Relaxed structures: SrCaTi2O6

In SrCaTi2O6, every Ti atom was replaced by Zr or Hf. Each began in the structure of SrCaTi2O6, and the atoms and the lattice relaxed within its symmetry.

SrCaHf2O6 (I-42m), unstable to distortion according to a learned potential, relaxed in PBEsol (VASP):
{"group": "I-42m", "cell": {"a": 5.639, "c": 8.211}, "sites": [["Ca", "2b", 0, 0, 0.5], ["Hf", "4d", 0, 0.5, 0.25], ["O", "4c", 0, 0.5, 0], ["O", "8i", 0.1839, 0.1839, 0.7379], ["Sr", "2a", 0, 0, 0]]}

SrCaZr2O6 (I-42m), held on the lattice of SrCaTi2O6, relaxed in PBEsol (VASP):
{"group": "I-42m", "cell": {"a": 5.413, "c": 7.814}, "sites": [["Ca", "2b", 0, 0, 0.5], ["O", "4c", 0, 0.5, 0], ["O", "8i", 0.1708, 0.1708, 0.7358], ["Sr", "2a", 0, 0, 0], ["Zr", "4d", 0, 0.5, 0.25]]}
